Relaxed structures: MnCo3

The crystal structure of MnCo3 was changed from Pmmm to P63/mmc or Pm-3m. The composition was held, and the atoms and the lattice relaxed within each structure's symmetry.

MnCo3 (Pmmm), spin-polarized, relaxed in PBEsol (Quantum ESPRESSO) (doubtful):
{"group": "Pmmm", "cell": {"a": 2.432, "b": 3.441, "c": 4.885}, "sites": [["Co", "1a", 0, 0, 0], ["Co", "2t", 0.5, 0.5, 0.2493], ["Mn", "1c", 0, 0, 0.5]]}

MnCo3 (Pm-3m), not the ground state, relaxed in PBEsol (Quantum ESPRESSO) (doubtful):
{"group": "Pm-3m", "cell": {"a": 3.413}, "sites": [["Co", "3c", 0, 0.5, 0.5], ["Mn", "1a", 0, 0, 0]]}
